Relaxed structures: CuHg2GaS4

In CuHg2GaS4, a fraction x of the S atoms was replaced by Te. Every composition used one cell of 8 atoms with 4 of these sites, and the atoms and the lattice relaxed.

CuHg2GaS4 (I-42m), relaxed in PBEsol (VASP):
{"group": "I-42m", "cell": {"a": 5.508, "c": 11.415}, "sites": [["Cu", "2b", 0, 0, 0.5], ["Ga", "2a", 0, 0, 0], ["Hg", "4d", 0, 0.5, 0.25], ["S", "8i", 0.2485, 0.2485, 0.3931]]}

CuHg2GaTeS3 (Cm), relaxed in PBEsol (VASP):
{"group": "Cm", "cell": {"a": 8.139, "b": 7.925, "c": 7.126, "beta": 124.56}, "sites": [["Cu", "2a", 0.233, 0, 0.5212], ["Ga", "2a", 0.2713, 0.5, 0.5062], ["Hg", "4b", 0.246, 0.2633, 0.9818], ["S", "2a", 0.3966, 0.5, 0.2882], ["S", "4b", 0.3621, 0.2501, 0.7175], ["Te", "2a", 0.3829, 0, 0.2857]]}

CuHg2GaTe2S2 (C2), relaxed in PBEsol (VASP):
{"group": "C2", "cell": {"a": 13.326, "b": 5.884, "c": 5.82, "beta": 115.4}, "sites": [["Cu", "2a", 0, 0.8087, 0], ["Ga", "2b", 0, 0.2116, 0.5], ["Hg", "4c", 0.248, 0.2406, 0.2753], ["S", "4c", 0.1085, 0.9936, 0.3621], ["Te", "4c", 0.1084, 0.5057, 0.8683]]}
